Relaxed structures: NbMoN2

A uniaxial stress strained NbMoN2 along [0001]. Positive strain is tensile. The atoms and the rest of the lattice relaxed, so that the only stress is the imposed one.

NbMoN2 (P-3m1), -1.5% uniaxial strain along [0001], relaxed in r2SCAN (VASP):
{"group": "P-3m1", "cell": {"a": 2.901, "c": 5.667}, "sites": [["Mo", "1a", 0, 0, 0], ["N", "2d", "1/3", "2/3", 0.7543], ["Nb", "1b", 0, 0, 0.5]]}

NbMoN2 (P-3m1), -1.5% uniaxial strain along [0001], relaxed in PBEsol (VASP):
{"group": "P-3m1", "cell": {"a": 2.879, "c": 5.631}, "sites": [["Mo", "1a", 0, 0, 0], ["N", "2d", "1/3", "2/3", 0.7548], ["Nb", "1b", 0, 0, 0.5]]}

NbMoN2 (P-3m1), -3% uniaxial strain along [0001], relaxed in r2SCAN (VASP):
{"group": "P-3m1", "cell": {"a": 2.914, "c": 5.58}, "sites": [["Mo", "1a", 0, 0, 0], ["N", "2d", "1/3", "2/3", 0.754], ["Nb", "1b", 0, 0, 0.5]]}

NbMoN2 (P-3m1), -4.5% uniaxial strain along [0001], relaxed in r2SCAN (VASP):
{"group": "P-3m1", "cell": {"a": 2.928, "c": 5.494}, "sites": [["Mo", "1a", 0, 0, 0], ["N", "2d", "1/3", "2/3", 0.7535], ["Nb", "1b", 0, 0, 0.5]]}

NbMoN2 (P-3m1), -4.5% uniaxial strain along [0001], relaxed in PBEsol (VASP):
{"group": "P-3m1", "cell": {"a": 2.905, "c": 5.46}, "sites": [["Mo", "1a", 0, 0, 0], ["N", "2d", "1/3", "2/3", 0.7541], ["Nb", "1b", 0, 0, 0.5]]}

NbMoN2 (P-3m1), -4.5% uniaxial strain along [0001], other dimensions held, relaxed in r2SCAN (VASP):
{"group": "P-3m1", "cell": {"a": 2.89, "c": 5.494}, "sites": [["Mo", "1a", 0, 0, 0], ["N", "2d", "1/3", "2/3", 0.7539], ["Nb", "1b", 0, 0, 0.5]]}

NbMoN2 (P-3m1), -4.5% uniaxial strain along [0001], other dimensions held, relaxed in PBEsol (VASP):
{"group": "P-3m1", "cell": {"a": 2.868, "c": 5.46}, "sites": [["Mo", "1a", 0, 0, 0], ["N", "2d", "1/3", "2/3", 0.7544], ["Nb", "1b", 0, 0, 0.5]]}
